Relaxed structures: AgHg2TlS4

In AgHg2TlS4, one Ag atom in 4 was replaced by Cu, Cd or Pb. All runs used one cell of 32 atoms, in which the atoms and the lattice relaxed.

AgHg2TlS4 (I-42m), relaxed in PBEsol (our DFT code):
{"group": "I-42m", "cell": {"a": 5.872, "c": 11.662}, "sites": [["Ag", "2b", 0, 0, 0.5], ["Hg", "4d", 0, 0.5, 0.25], ["S", "8i", 0.245, 0.245, 0.6235], ["Tl", "2a", 0, 0, 0]]}

AgHg2TlS4 (I-42m), relaxed in r2SCAN+rVV10+SOC (our DFT code):
{"group": "I-42m", "cell": {"a": 5.892, "c": 11.628}, "sites": [["Ag", "2b", 0, 0, 0.5], ["Hg", "4d", 0, 0.5, 0.25], ["S", "8i", 0.2482, 0.2482, 0.624], ["Tl", "2a", 0, 0, 0]]}

AgHg2TlS4 (I-42m), relaxed in HSE06 (our DFT code):
{"group": "I-42m", "cell": {"a": 5.928, "c": 11.773}, "sites": [["Ag", "2b", 0, 0, 0.5], ["Hg", "4d", 0, 0.5, 0.25], ["S", "8i", 0.2481, 0.2481, 0.1243], ["Tl", "2a", 0, 0, 0]]}

AgHg2TlS4 (I-42m), relaxed in r2SCAN0 (our DFT code):
{"group": "I-42m", "cell": {"a": 5.899, "c": 11.698}, "sites": [["Ag", "2b", 0, 0, 0.5], ["Hg", "4d", 0, 0.5, 0.25], ["S", "8i", 0.2475, 0.2475, 0.1244], ["Tl", "2a", 0, 0, 0]]}

AgHg2TlS4 (I-42m), relaxed in PBEsol+D3(BJ) (SIESTA):
{"group": "I-42m", "cell": {"a": 5.878, "c": 11.478}, "sites": [["Ag", "2b", 0, 0, 0.5], ["Hg", "4d", 0, 0.5, 0.25], ["S", "8i", 0.2443, 0.2443, 0.6238], ["Tl", "2a", 0, 0, 0]]}

Cu substituting for Ag in AgHg2TlS4 (I-42m), 1 in 4, relaxed in r2SCAN (our DFT code):
{"group": "I-4m2", "cell": {"a": 8.325, "c": 23.476}, "sites": [["Ag", "2a", 0, 0, 0], ["Ag", "2c", 0, 0.5, 0.25], ["Ag", "2d", 0, 0.5, 0.75], ["Cu", "2b", 0, 0, 0.5], ["Hg", "16j", 0.2439, 0.2454, 0.6233], ["S", "8i", 0, 0.2295, 0.5559], ["S", "8i", 0, 0.2478, 0.0623], ["S", "8i", 0, 0.2491, 0.3108], ["S", "8i", 0, 0.2562, 0.8147], ["Tl", "4e", 0, 0, 0.2463], ["Tl", "4f", 0, 0.5, 0]]}

Cu substituting for Ag in AgHg2TlS4 (I-42m), 1 in 4, relaxed in PBEsol (our DFT code):
{"group": "I-4m2", "cell": {"a": 8.242, "c": 23.286}, "sites": [["Ag", "2a", 0, 0, 0], ["Ag", "2c", 0, 0.5, 0.25], ["Ag", "2d", 0, 0.5, 0.75], ["Cu", "2b", 0, 0, 0.5], ["Hg", "16j", 0.2443, 0.2459, 0.6233], ["S", "8i", 0, 0.2278, 0.5561], ["S", "8i", 0, 0.2447, 0.0622], ["S", "8i", 0, 0.2524, 0.3108], ["S", "8i", 0, 0.259, 0.8144], ["Tl", "4e", 0, 0, 0.2467], ["Tl", "4f", 0, 0.5, 0.0001]]}

Cu substituting for Ag in AgHg2TlS4 (I-42m), 1 in 4, relaxed in r2SCAN+rVV10+SOC (our DFT code):
{"group": "I-4m2", "cell": {"a": 8.256, "c": 23.264}, "sites": [["Ag", "2a", 0, 0, 0], ["Ag", "2c", 0, 0.5, 0.25], ["Ag", "2d", 0, 0.5, 0.75], ["Cu", "2b", 0, 0, 0.5], ["Hg", "16j", 0.2436, 0.2453, 0.6233], ["S", "8i", 0, 0.2297, 0.556], ["S", "8i", 0, 0.2479, 0.0625], ["S", "8i", 0, 0.249, 0.3109], ["S", "8i", 0, 0.2564, 0.8149], ["Tl", "4e", 0, 0, 0.2461], ["Tl", "4f", 0, 0.5, 0.5001]]}

Cu substituting for Ag in AgHg2TlS4 (I-42m), 1 in 4, relaxed in HSE06 (our DFT code):
{"group": "I-4m2", "cell": {"a": 8.316, "c": 23.504}, "sites": [["Ag", "2a", 0, 0, 0], ["Ag", "2c", 0, 0.5, 0.25], ["Ag", "2d", 0, 0.5, 0.75], ["Cu", "2b", 0, 0, 0.5], ["Hg", "16j", 0.2444, 0.2465, 0.6234], ["S", "8i", 0, 0.2362, 0.5568], ["S", "8i", 0, 0.2464, 0.3114], ["S", "8i", 0, 0.2512, 0.0625], ["S", "8i", 0, 0.2516, 0.8144], ["Tl", "4e", 0, 0, 0.2473], ["Tl", "4f", 0, 0.5, 0.0002]]}

Cu substituting for Ag in AgHg2TlS4 (I-42m), 1 in 4, relaxed in r2SCAN0 (our DFT code):
{"group": "I-4m2", "cell": {"a": 8.272, "c": 23.367}, "sites": [["Ag", "2a", 0, 0, 0], ["Ag", "2c", 0, 0.5, 0.25], ["Ag", "2d", 0, 0.5, 0.75], ["Cu", "2b", 0, 0, 0.5], ["Hg", "16j", 0.2439, 0.2462, 0.6233], ["S", "8i", 0, 0.2365, 0.5565], ["S", "8i", 0, 0.2454, 0.3113], ["S", "8i", 0, 0.2511, 0.8145], ["S", "8i", 0, 0.2519, 0.0625], ["Tl", "4e", 0, 0, 0.247], ["Tl", "4f", 0, 0.5, 0.0001]]}

Cu substituting for Ag in AgHg2TlS4 (I-42m), 1 in 4, relaxed in PBEsol+D3(BJ) (SIESTA):
{"group": "I-4m2", "cell": {"a": 8.229, "c": 23.025}, "sites": [["Ag", "2a", 0, 0, 0], ["Ag", "2c", 0, 0.5, 0.25], ["Ag", "2d", 0, 0.5, 0.75], ["Cu", "2b", 0, 0, 0.5], ["Hg", "16j", 0.2433, 0.2447, 0.6234], ["S", "8i", 0, 0.2281, 0.5561], ["S", "8i", 0, 0.2438, 0.0626], ["S", "8i", 0, 0.2524, 0.3104], ["S", "8i", 0, 0.2607, 0.8149], ["Tl", "4e", 0, 0, 0.2456], ["Tl", "4f", 0, 0.5, 0.0003]]}

Cd substituting for Ag in AgHg2TlS4 (I-42m), 1 in 4, relaxed in r2SCAN (our DFT code):
{"group": "I-4m2", "cell": {"a": 8.411, "c": 23.725}, "sites": [["Ag", "2a", 0, 0, 0], ["Ag", "2c", 0, 0.5, 0.25], ["Ag", "2d", 0, 0.5, 0.75], ["Cd", "2b", 0, 0, 0.5], ["Hg", "16j", 0.2453, 0.2516, 0.1266], ["S", "8i", 0, 0.2443, 0.0625], ["S", "8i", 0, 0.248, 0.5627], ["S", "8i", 0, 0.2511, 0.3111], ["S", "8i", 0, 0.2541, 0.8124], ["Tl", "4e", 0, 0, 0.2487], ["Tl", "4f", 0, 0.5, 0.0024]]}

Cd substituting for Ag in AgHg2TlS4 (I-42m), 1 in 4, relaxed in PBEsol (our DFT code):
{"group": "I-4m2", "cell": {"a": 8.325, "c": 23.516}, "sites": [["Ag", "2a", 0, 0, 0], ["Ag", "2c", 0, 0.5, 0.25], ["Ag", "2d", 0, 0.5, 0.75], ["Cd", "2b", 0, 0, 0.5], ["Hg", "16j", 0.2455, 0.2513, 0.1265], ["S", "8i", 0, 0.2412, 0.0624], ["S", "8i", 0, 0.2476, 0.563], ["S", "8i", 0, 0.2545, 0.3111], ["S", "8i", 0, 0.257, 0.8121], ["Tl", "4e", 0, 0, 0.2489], ["Tl", "4f", 0, 0.5, 0.0029]]}

Cd substituting for Ag in AgHg2TlS4 (I-42m), 1 in 4, relaxed in r2SCAN+rVV10+SOC (our DFT code):
{"group": "I-4m2", "cell": {"a": 8.343, "c": 23.494}, "sites": [["Ag", "2a", 0, 0, 0], ["Ag", "2c", 0, 0.5, 0.25], ["Ag", "2d", 0, 0.5, 0.75], ["Cd", "2b", 0, 0, 0.5], ["Hg", "16j", 0.2454, 0.2518, 0.1266], ["S", "8i", 0, 0.2445, 0.0626], ["S", "8i", 0, 0.2487, 0.563], ["S", "8i", 0, 0.251, 0.3112], ["S", "8i", 0, 0.2542, 0.8125], ["Tl", "4e", 0, 0, 0.2485], ["Tl", "4f", 0, 0.5, 0.0025]]}

Cd substituting for Ag in AgHg2TlS4 (I-42m), 1 in 4, relaxed in HSE06 (our DFT code):
{"group": "I-4m2", "cell": {"a": 8.414, "c": 23.703}, "sites": [["Ag", "2a", 0, 0, 0], ["Ag", "2c", 0, 0.5, 0.25], ["Ag", "2d", 0, 0.5, 0.75], ["Cd", "2b", 0, 0, 0.5], ["Hg", "16j", 0.2457, 0.2512, 0.1265], ["S", "8i", 0, 0.2481, 0.3117], ["S", "8i", 0, 0.2491, 0.0624], ["S", "8i", 0, 0.2505, 0.5622], ["S", "8i", 0, 0.2506, 0.8127], ["Tl", "4e", 0, 0, 0.249], ["Tl", "4f", 0, 0.5, 0.0023]]}

Cd substituting for Ag in AgHg2TlS4 (I-42m), 1 in 4, relaxed in PBEsol+D3(BJ) (SIESTA):
{"group": "I-4m2", "cell": {"a": 8.317, "c": 23.242}, "sites": [["Ag", "2a", 0, 0, 0], ["Ag", "2c", 0, 0.5, 0.25], ["Ag", "2d", 0, 0.5, 0.75], ["Cd", "2b", 0, 0, 0.5], ["Hg", "16j", 0.2454, 0.2517, 0.1266], ["S", "8i", 0, 0.2396, 0.0626], ["S", "8i", 0, 0.246, 0.5635], ["S", "8i", 0, 0.2551, 0.311], ["S", "8i", 0, 0.2581, 0.8123], ["Tl", "4e", 0, 0, 0.2486], ["Tl", "4f", 0, 0.5, 0.0029]]}

Pb substituting for Ag in AgHg2TlS4 (I-42m), 1 in 4, relaxed in r2SCAN (our DFT code):
{"group": "I-4m2", "cell": {"a": 8.505, "c": 23.689}, "sites": [["Ag", "2a", 0, 0, 0], ["Ag", "2c", 0, 0.5, 0.25], ["Ag", "2d", 0, 0.5, 0.75], ["Hg", "16j", 0.2382, 0.2465, 0.1286], ["Pb", "2b", 0, 0, 0.5], ["S", "8i", 0, 0.243, 0.0621], ["S", "8i", 0, 0.2493, 0.8091], ["S", "8i", 0, 0.2543, 0.3123], ["S", "8i", 0, 0.2689, 0.5703], ["Tl", "4e", 0, 0, 0.2529], ["Tl", "4f", 0, 0.5, 0.0021]]}

Pb substituting for Ag in AgHg2TlS4 (I-42m), 1 in 4, relaxed in PBEsol (our DFT code):
{"group": "I-4m2", "cell": {"a": 8.406, "c": 23.538}, "sites": [["Ag", "2a", 0, 0, 0], ["Ag", "2c", 0, 0.5, 0.25], ["Ag", "2d", 0, 0.5, 0.75], ["Hg", "16j", 0.239, 0.2469, 0.1285], ["Pb", "2b", 0, 0, 0.5], ["S", "8i", 0, 0.2391, 0.0623], ["S", "8i", 0, 0.2525, 0.809], ["S", "8i", 0, 0.2574, 0.312], ["S", "8i", 0, 0.2686, 0.5704], ["Tl", "4e", 0, 0, 0.2527], ["Tl", "4f", 0, 0.5, 0.003]]}

Pb substituting for Ag in AgHg2TlS4 (I-42m), 1 in 4, relaxed in r2SCAN+rVV10+SOC (our DFT code):
{"group": "I-4m2", "cell": {"a": 8.436, "c": 23.439}, "sites": [["Ag", "2a", 0, 0, 0], ["Ag", "2c", 0, 0.5, 0.25], ["Ag", "2d", 0, 0.5, 0.75], ["Hg", "16j", 0.2381, 0.2468, 0.1285], ["Pb", "2b", 0, 0, 0.5], ["S", "8i", 0, 0.2432, 0.0621], ["S", "8i", 0, 0.2493, 0.8092], ["S", "8i", 0, 0.2543, 0.3124], ["S", "8i", 0, 0.2698, 0.5706], ["Tl", "4e", 0, 0, 0.2529], ["Tl", "4f", 0, 0.5, 0.0023]]}

Pb substituting for Ag in AgHg2TlS4 (I-42m), 1 in 4, relaxed in HSE06 (our DFT code):
{"group": "I-4m2", "cell": {"a": 8.501, "c": 23.726}, "sites": [["Ag", "2a", 0, 0, 0], ["Ag", "2c", 0, 0.5, 0.25], ["Ag", "2d", 0, 0.5, 0.75], ["Hg", "16j", 0.2388, 0.2473, 0.1284], ["Pb", "2b", 0, 0, 0.5], ["S", "8i", 0, 0.2467, 0.8102], ["S", "8i", 0, 0.25, 0.0618], ["S", "8i", 0, 0.25, 0.3127], ["S", "8i", 0, 0.2712, 0.5693], ["Tl", "4e", 0, 0, 0.2522], ["Tl", "4f", 0, 0.5, 0.0015]]}

Pb substituting for Ag in AgHg2TlS4 (I-42m), 1 in 4, relaxed in PBEsol+D3(BJ) (SIESTA):
{"group": "I-4m2", "cell": {"a": 8.411, "c": 23.207}, "sites": [["Ag", "2a", 0, 0, 0], ["Ag", "2c", 0, 0.5, 0.25], ["Ag", "2d", 0, 0.5, 0.75], ["Hg", "16j", 0.2383, 0.2456, 0.1288], ["Pb", "2b", 0, 0, 0.5], ["S", "8i", 0, 0.2374, 0.0624], ["S", "8i", 0, 0.2523, 0.8083], ["S", "8i", 0, 0.2591, 0.3126], ["S", "8i", 0, 0.2679, 0.5715], ["Tl", "4e", 0, 0, 0.2538], ["Tl", "4f", 0, 0.5, 0.0032]]}
